Monoclinic Ta2WS5Se from first principles

The starting structure is a calculated one, made by putting other elements into a structure from the Materials Project or the Crystallography Open Database and relaxing it with the learned potential PET-OMat.

Method
We optimised the atoms and lattice with plane-wave r2SCAN+D3(BJ) in our DFT code, keeping the symmetry. We then ran the hybrid HSE06+D3(BJ) (our DFT code) on the result. For comparison we relaxed it with rVV10 (our DFT code).

Computing times, on virtual CPUs of a shared Intel Xeon server
Method | k-points | One run
r2SCAN+D3(BJ) (our DFT code) | 7×7×5 | 3.4 min on 1 CPU
r2SCAN+D3(BJ) (VASP) | 7×7×5 | not given
rVV10 (our DFT code) | 7×7×5 | 2.1 min on 1 CPU
OFR2 (VASP) | 7×7×5 | not given
r2SCAN+rVV10 (our DFT code) | 7×7×5 | 2.3 min on 8 CPUs
r2SCAN-L (VASP) | 7×7×5 | not given
HSE06+D3(BJ) (our DFT code) | 7×7×5 | 2.8 min on 6 CPUs
One run is the wall time to compute the 9-atom cell from scratch, at fixed geometry with those k-points, plus any analysis of its bands, orbitals and charges, which differs between methods.

The formation energy's elemental references include the S8 molecule. HSE06+D3(BJ) tends to make a metal's bands too wide and its moments too large, so a GGA is often nearer to measurement. The density of states is a broadened average over interpolated bands, and can be 20% or more from the value at the Fermi level itself. The k-mesh alone can make changes of about 3% in the density of states, so its trend here is hardly resolved.

Structure
The crystal is monoclinic (Cm). Its primitive cell in POSCAR format:
Ta2WS5Se
1.0
2.8573 -4.9371 0.0025
2.8573 4.9371 0.0025
-1.8993 0 6.1458
S Se Ta W
5 1 2 1
Direct
0.2565 0.2565 0.244
0.5839 0.9125 0.2514
0.9125 0.5839 0.2514
0.4181 0.7466 0.7489
0.7466 0.4181 0.7489
0.083 0.083 0.7224
0.8311 0.1665 0.0005
0.1665 0.8311 0.0005
0.5067 0.5067 0.9995

Stability
At 0 K, rVV10 finds no imaginary vibration at the zone centre.

Properties
Property | r2SCAN+D3(BJ) | HSE06+D3(BJ) | rVV10
Formation energy (eV/atom) | −1.115 | n/a | −0.989
Volume per atom (Å³) | 19.27 | n/a | 19.92
Bulk modulus (GPa) | n/a | n/a | 54
Density of states at E_F (states/eV per atom) | 0.53 | 0.43 | 0.60

It has no band gap in r2SCAN+D3(BJ), and the states at the Fermi level are mainly Ta d and W d. It has none in HSE06+D3(BJ) either.